Relaxed structures: C5Si

In strained C5Si, one C atom in 45 (site 5 of 5) was replaced by N, Al or As. All runs used one cell of 54 atoms, in which the atoms and the lattice normal to the strained plane relaxed.

C5Si (P3m1), under +0.75% of biaxial strain in the (0001) plane ({111} on the underlying cubic axes), relaxed in PBEsol (VASP):
{"group": "P3m1", "cell": {"a": 2.735, "c": 6.743}, "sites": [["C", "1a", 0, 0, 0.6565], ["C", "1a", 0, 0, 0.8829], ["C", "1b", "1/3", "2/3", 0.2792], ["C", "1c", "2/3", "1/3", 0.3537], ["C", "1c", "2/3", "1/3", 0.5804], ["Si", "1b", "1/3", "2/3", 0.9973]]}

N substituting for C (site 5 of 5) in C5Si (P3m1), under +0.75% of biaxial strain in the (0001) plane ({111} on the underlying cubic axes), 1 in 45, relaxed in PBEsol (VASP):
{"group": "R3m", "cell": {"a": 8.206, "c": 20.21}, "sites": [["C", "3a", 0, 0, 0.093], ["C", "3a", 0, 0, 0.4264], ["C", "9b", 0.0947, 0.5474, 0.4517], ["C", "9b", 0.1107, 0.2215, 0.118], ["C", "9b", 0.1108, 0.5554, 0.118], ["C", "9b", 0.1108, 0.2217, 0.1936], ["C", "9b", 0.111, 0.5555, 0.5263], ["C", "9b", 0.1111, 0.2221, 0.5268], ["C", "9b", 0.2212, 0.1106, 0.219], ["C", "9b", 0.2216, 0.1108, 0.6282], ["C", "9b", 0.2217, 0.1109, 0.5525], ["C", "9b", 0.222, 0.111, 0.885], ["C", "9b", 0.2221, 0.1111, 0.9604], ["C", "9b", 0.2222, 0.4443, 0.961], ["C", "18c", 0.0024, 0.3355, 0.7598], ["N", "3a", 0, 0, 0.7579], ["Si", "3a", 0, 0, 0.3327], ["Si", "3a", 0, 0, 0.6666], ["Si", "3a", 0, 0, 0.9986], ["Si", "18c", 0.0004, 0.3335, 0.6657]]}

Al substituting for C (site 5 of 5) in C5Si (P3m1), under +0.75% of biaxial strain in the (0001) plane ({111} on the underlying cubic axes), 1 in 45, relaxed in PBEsol (VASP):
{"group": "R3m", "cell": {"a": 8.206, "c": 20.546}, "sites": [["Al", "3a", 0, 0, 0.7633], ["C", "3a", 0, 0, 0.0924], ["C", "3a", 0, 0, 0.4275], ["C", "9b", 0.0786, 0.5393, 0.4543], ["C", "9b", 0.1019, 0.551, 0.5278], ["C", "9b", 0.1098, 0.5549, 0.1924], ["C", "9b", 0.1102, 0.2203, 0.1931], ["C", "9b", 0.1106, 0.5553, 0.1182], ["C", "9b", 0.1108, 0.2215, 0.1177], ["C", "9b", 0.2194, 0.4387, 0.2895], ["C", "9b", 0.2196, 0.1098, 0.2211], ["C", "9b", 0.2201, 0.4403, 0.2166], ["C", "9b", 0.2208, 0.4417, 0.5521], ["C", "9b", 0.2213, 0.1107, 0.2956], ["C", "9b", 0.2218, 0.4437, 0.6266], ["C", "18c", 0.0015, 0.327, 0.0941], ["Si", "3a", 0, 0, 0.335], ["Si", "3a", 0, 0, 0.6552], ["Si", "3a", 0, 0, 0.9986], ["Si", "18c", 0.0005, 0.3309, 0.6665]]}

As substituting for C (site 5 of 5) in C5Si (P3m1), under +0.75% of biaxial strain in the (0001) plane ({111} on the underlying cubic axes), 1 in 45, relaxed in PBEsol (VASP):
{"group": "R3m", "cell": {"a": 8.206, "c": 20.572}, "sites": [["As", "3a", 0, 0, 0.7561], ["C", "3a", 0, 0, 0.0927], ["C", "3a", 0, 0, 0.4273], ["C", "9b", 0.082, 0.541, 0.4549], ["C", "9b", 0.1042, 0.5521, 0.5287], ["C", "9b", 0.1098, 0.5549, 0.1928], ["C", "9b", 0.1102, 0.2204, 0.1937], ["C", "9b", 0.1104, 0.2208, 0.1183], ["C", "9b", 0.111, 0.222, 0.4519], ["C", "9b", 0.2184, 0.4367, 0.2906], ["C", "9b", 0.2199, 0.4398, 0.217], ["C", "9b", 0.2201, 0.1101, 0.221], ["C", "9b", 0.2213, 0.1106, 0.2957], ["C", "9b", 0.2213, 0.4426, 0.5524], ["C", "9b", 0.2221, 0.4443, 0.6268], ["C", "18c", 0.0031, 0.3287, 0.094], ["Si", "3a", 0, 0, 0.3343], ["Si", "3a", 0, 0, 0.6501], ["Si", "3a", 0, 0, 0.9985], ["Si", "18c", 0.0003, 0.335, 0.3326]]}
